Relaxed structures: LaTaO4

In LaTaO4, one Ta atom in 4 was replaced by Rh, Ce or Gd. All runs used one cell of 24 atoms, in which the atoms and the lattice relaxed.

LaTaO4 (started in Cmc21), relaxed in CAM-B3LYP:
{"group": "P2_1", "cell": {"a": 3.946, "b": 5.663, "c": 7.691, "beta": 104.86}, "sites": [["La", "2a", 0.1734, 0.4891, 0.3468], ["O", "2a", 0.0871, 0.0713, 0.1742], ["O", "2a", 0.3025, 0.7424, 0.605], ["O", "2a", 0.338, 0.2707, 0.6759], ["O", "2a", 0.4711, 0.876, 0.9421], ["Ta", "2a", 0.4156, 0.5364, 0.8313]]}

Rh substituting for Ta in LaTaO4 (Cmc21), 1 in 4, spin-polarized, relaxed in PBEsol:
24
Lattice="-3.9031 0.1192 5.5505 3.9088 0.1 5.5548 1.935 7.2631 0.1456" pbc="T T T"
O -0.01 1.219 0.646
La 0.006 2.637 2.838
Ta 0.077 6.1 3.158
O 1.946 6.387 3.359
O 2.039 2.226 4.083
O -2.051 2.535 4.254
O 3.662 4.473 4.287
O 0.176 4.474 4.355
O -0.276 6.914 5.012
O 4.103 6.847 5.068
La -1.969 4.95 5.55
O -0.02 1.314 5.65
Ta 1.988 1.364 5.736
Ta -1.982 1.368 5.76
La 1.934 5.315 5.921
O 1.956 3.08 6.775
O -1.957 2.962 6.918
O -0.142 5.024 7.186
O 4.046 4.987 7.225
O -1.651 0.428 7.606
O 1.618 0.574 7.637
La 0.021 2.765 8.219
O 1.944 5.71 8.681
Rh 0.017 6.146 8.77

Rh substituting for Ta in LaTaO4 (Cmc21), 1 in 4, spin-polarized, relaxed in CAM-B3LYP:
24
Lattice="-3.9196 0.0949 5.6257 3.9243 0.0843 5.6293 1.9513 7.4179 0.1182" pbc="T T T"
O 0.007 1.27 0.533
La 0.005 2.733 2.796
Ta 0.037 6.222 3.168
O 1.94 6.339 3.396
O 2.004 2.247 4.168
O -2.014 2.464 4.257
O 3.794 4.585 4.308
O 0.099 4.555 4.372
O -0.155 7.048 5.072
O 4.041 6.997 5.111
La -1.955 5.107 5.665
Ta -1.975 1.391 5.771
Ta 1.986 1.356 5.803
O -0.025 1.317 5.893
La 1.946 5.295 5.859
O 1.96 3.075 6.864
O -1.956 2.97 6.96
O -0.091 5.112 7.306
O 4.024 5.086 7.311
O 1.799 0.523 7.72
O -1.824 0.35 7.757
La 0.008 2.86 8.338
O 1.967 5.991 8.869
Rh 0.008 6.277 8.866

Ce substituting for Ta in LaTaO4 (Cmc21), 1 in 4, spin-polarized, relaxed in PBEsol:
24
Lattice="-3.9904 0.0027 5.6662 3.9748 -0.017 5.6551 1.9724 7.4633 -0.0123" pbc="T T T"
La 0.01 2.588 2.758
Ta 0.003 6.145 2.986
O 1.844 6.315 3.569
O 3.894 4.447 4.201
O 0.034 4.476 4.178
O -1.993 2.499 4.338
O 1.954 2.451 4.416
O -0.322 7.021 5.017
O 4.285 7.012 5.077
La -2 4.887 5.443
La 1.936 4.705 5.599
Ta -2.029 1.263 5.773
O -0.022 1.199 5.933
Ta 1.985 1.233 5.897
O 3.982 1.467 6.085
O -1.954 2.948 7.069
O 1.97 2.9 7.105
O -0.129 4.802 7.051
O 4.122 4.971 7.154
O 1.953 0.388 7.789
O -1.992 0.869 7.801
La -0.023 2.609 8.409
Ce -0.075 6.275 8.625
O 2.056 5.921 8.783

Gd substituting for Ta in LaTaO4 (Cmc21), 1 in 4, spin-polarized, relaxed in PBEsol:
24
Lattice="-3.9123 -0.0393 5.8633 3.9039 -0.0479 5.8565 1.9452 7.2123 -0.0558" pbc="T T T"
La -0.069 2.393 2.797
Ta 0.017 5.915 2.831
O 1.767 6.108 3.602
O 3.896 4.163 4.135
O -0.129 4.395 4.089
O -1.761 2.029 4.527
O 1.788 2.384 4.603
O 4.071 6.755 5.121
La -2.088 4.883 5.408
La 1.914 4.575 5.525
O -0.05 6.425 6.028
Ta 1.981 1.195 6.085
Ta -1.873 1.081 6.204
O 3.99 1.49 6.151
O 0.061 1.017 6.479
O -0.668 4.232 7.154
O 3.919 4.793 7.186
O 1.875 2.87 7.315
O -1.552 3.088 7.385
O 2.262 0.419 7.969
O -2.097 0.928 8.172
Gd -0.116 5.96 8.661
La 0.072 2.028 8.923
O 2.122 6.337 9.154
